Relaxed structures: CaSn

Films of CaSn with (100) faces were cut to different thicknesses. Each has the bulk's composition, and bare surfaces. The in-plane lattice was held at the bulk's, and all atoms relaxed.

The (100) surface of CaSn (Cmcm), 4.8 Å film, relaxed in PBE (VASP):
8
Lattice="11.6145 0 0 0 4.397 0 0 0 15.4089" pbc="T T F"
Ca 7.517 1.099 6.504
Ca 4.098 3.298 6.504
Sn 10.68 1.099 6.72
Sn 0.935 3.298 6.72
Sn 4.873 1.099 8.689
Sn 6.742 3.298 8.689
Ca 1.71 1.099 8.905
Ca 9.905 3.298 8.905

The (100) surface of CaSn (Cmcm), 7.2 Å film, relaxed in PBE (VASP):
12
Lattice="11.6145 0 0 0 4.397 0 0 0 17.8178" pbc="T T F"
Sn 10.695 1.099 6.459
Sn 0.919 3.298 6.459
Ca 7.519 1.099 6.689
Ca 4.095 3.298 6.689
Ca 1.515 1.099 8.909
Sn 4.773 1.099 8.909
Sn 6.842 3.298 8.909
Ca 10.099 3.298 8.909
Ca 7.519 1.099 11.128
Ca 4.095 3.298 11.128
Sn 10.695 1.099 11.358
Sn 0.919 3.298 11.358

The (100) surface of CaSn (Cmcm), 9.6 Å film, relaxed in PBE (VASP):
16
Lattice="11.6145 0 0 0 4.397 0 0 0 20.2266" pbc="T T F"
Ca 7.483 1.099 6.506
Ca 4.131 3.298 6.506
Sn 10.703 1.099 6.583
Sn 0.911 3.298 6.583
Sn 4.805 1.099 8.785
Sn 6.81 3.298 8.785
Ca 1.554 1.099 9.025
Ca 10.06 3.298 9.025
Ca 7.362 1.099 11.202
Ca 4.253 3.298 11.202
Sn 10.612 1.099 11.442
Sn 1.002 3.298 11.442
Sn 4.896 1.099 13.643
Sn 6.718 3.298 13.643
Ca 1.676 1.099 13.721
Ca 9.938 3.298 13.721
